Relaxed structures: CdFeTe2

Biaxial strain was applied to CdFeTe2 in the (001) plane. Positive strain is tensile. The atoms and the rest of the lattice relaxed, so that the only stress is the imposed one.

CdFeTe2 (P-4m2), +1% biaxial strain in the (001) plane, spin-polarized, relaxed in PBE (VASP):
{"group": "P-4m2", "cell": {"a": 4.509, "c": 6.215}, "sites": [["Cd", "1a", 0, 0, 0], ["Fe", "1c", 0.5, 0.5, 0.5], ["Te", "2g", 0, 0.5, 0.2844]]}

CdFeTe2 (P-4m2), +2% biaxial strain in the (001) plane, spin-polarized, relaxed in PBE (VASP):
{"group": "P-4m2", "cell": {"a": 4.554, "c": 6.129}, "sites": [["Cd", "1a", 0, 0, 0], ["Fe", "1c", 0.5, 0.5, 0.5], ["Te", "2g", 0, 0.5, 0.285]]}

CdFeTe2 (P-4m2), +3% biaxial strain in the (001) plane, spin-polarized, relaxed in PBE (VASP):
{"group": "P-4m2", "cell": {"a": 4.599, "c": 6.044}, "sites": [["Cd", "1a", 0, 0, 0], ["Fe", "1c", 0.5, 0.5, 0.5], ["Te", "2g", 0, 0.5, 0.2856]]}

CdFeTe2 (P-4m2), +3% biaxial strain in the (001) plane, other dimensions held, spin-polarized, relaxed in PBE (VASP):
{"group": "P-4m2", "cell": {"a": 4.599, "c": 6.301}, "sites": [["Cd", "1a", 0, 0, 0], ["Fe", "1c", 0.5, 0.5, 0.5], ["Te", "2g", 0, 0.5, 0.2837]]}
